Ba2Mn2VF12 (P-1)

The starting structure is that of Ba2Cu2VF12 (P-1), with Cu replaced by Mn.

VASP relaxed the atoms and the lattice in PBE+U, with PBE PAW potentials (F, V_pv, Mn_pv, Ba_sv_GW), a 520 eV cutoff, Gaussian smearing of 0.05 eV, U = 3.25 eV on V d, U = 3.9 eV on Mn d and 5×4×4 k-points along the computed cell's own vectors. r2SCAN was run once at that geometry, with no U, from the same starting spins. The spins are collinear and spin–orbit coupling is left out, so no moment has an orbital part. An atom's moment is the part within a sphere round it, so the atoms' moments needn't add up to the cell's. In a test, such moments on V to Ni lay typically 0.2 to 0.4 μB from measured ordered moments. In a test, a search of spin orders like the one below ended with antiparallel spins for three in four known antiferromagnets, and with parallel ones for seven in eight ferromagnets.

Computing times, on virtual CPUs of a shared server
Method | k-points | Work | Runs | Total CPU time
PBE+U (VASP) | 5×4×4 | 1 cell of 17 atoms, relaxed | 17 | 19 h
r2SCAN (VASP) | 5×4×4 | 1 cell of 17 atoms, fixed geometry | 1 | 3.6 h
A total includes any relaxation, mostly from another method's geometry, and further runs for band edges, spin states, other properties or references, whose cells and meshes can differ.

The PBE+U formation energy is against the pure elements, each relaxed by the same method but with no U on V or Mn. It includes the fitted corrections of Wang et al. (2021) that the Materials Project uses: −0.462 eV for each F, −1.700 eV for each V and −1.668 eV for each Mn. In a test on known compounds, such values lay typically 0.05 eV per atom from measured enthalpies, and over 0.18 in one case of ten. It doesn't show whether the crystal is stable against other compounds.

The crystal is triclinic (P-1). Its 17-atom cell in fractional coordinates:
a, b, c = 5.659, 6.973, 7.924 Å; α, β, γ = 64.54°, 67.26°, 74.47°
F 0.0163 0.2187 0.0352
F 0.9837 0.7813 0.9648
F 0.1261 0.4202 0.215
F 0.8739 0.5798 0.785
F 0.6482 0.4991 0.1669
F 0.3518 0.5009 0.8331
F 0.7503 0.0526 0.4665
F 0.2497 0.9474 0.5335
F 0.2561 0.3665 0.526
F 0.7439 0.6335 0.474
F 0.5375 0.0876 0.12
F 0.4625 0.9124 0.88
V 0 0.5 0
Mn 0.4547 0.2166 0.3264
Mn 0.5453 0.7834 0.6736
Ba 0.2075 0.7918 0.2747
Ba 0.7925 0.2082 0.7253

Spin moments in μB, in the same order of atoms:
PBE+U: −0.02 −0.02 0.01 0.01 0.01 0.01 0.04 0.04 0.02 0.02 0.02 0.02 1.12 4.63 4.63 0.00 0.00
r2SCAN: −0.02 −0.02 0.02 0.02 0.02 0.02 0.06 0.06 0.03 0.03 0.03 0.03 1.28 4.49 4.49 0.00 0.00

Net spin moment of the 17-atom cell: PBE+U gives 11.00 μB, r2SCAN gives 11.00 μB
Formation energy: PBE+U gives −3.438 eV/atom
Volume: PBE+U gives 15.20 Å³ per atom

In PBE+U the state given has parallel spins, and a gap at the computed k-points. Its spins started with sizes of 3 μB on V and 5 μB on Mn. The crystal was first relaxed from a start with parallel spins, and two other patterns of signs were then tried at that geometry. The first state is the one given. The nearest other had antiparallel spins that don't cancel, with a net moment of 1.00 μB for this cell, and lay 6 meV per atom of Mn or V above it. So small a difference leaves the true order open. The relaxation kept the symmetry of the atoms and their starting spins. Any distortions of under 0.02 Å were then averaged out.